Relaxed structures: PbSn2Te3

In PbSn2Te3, every Te atom was replaced by S or Se. Each began in the structure of PbSn2Te3, and the atoms and the lattice relaxed within its symmetry.

PbSn2Te3 (Immm), relaxed in LDA (VASP):
{"group": "Immm", "cell": {"a": 4.453, "b": 6.297, "c": 13.37}, "sites": [["Pb", "2a", 0, 0, 0], ["Sn", "4i", 0, 0, 0.3347], ["Te", "2d", 0, 0.5, 0], ["Te", "4j", 0, 0.5, 0.3284]]}

PbSn2S3 (Immm), relaxed in LDA (VASP):
{"group": "Immm", "cell": {"a": 4.063, "b": 5.754, "c": 12.196}, "sites": [["Pb", "2a", 0, 0, 0], ["S", "2d", 0, 0.5, 0], ["S", "4j", 0, 0.5, 0.3276], ["Sn", "4i", 0, 0, 0.3343]]}

PbSn2Se3 (Immm), relaxed in LDA (VASP):
{"group": "Immm", "cell": {"a": 4.205, "b": 5.954, "c": 12.629}, "sites": [["Pb", "2a", 0, 0, 0], ["Se", "2d", 0, 0.5, 0], ["Se", "4j", 0, 0.5, 0.3281], ["Sn", "4i", 0, 0, 0.3344]]}
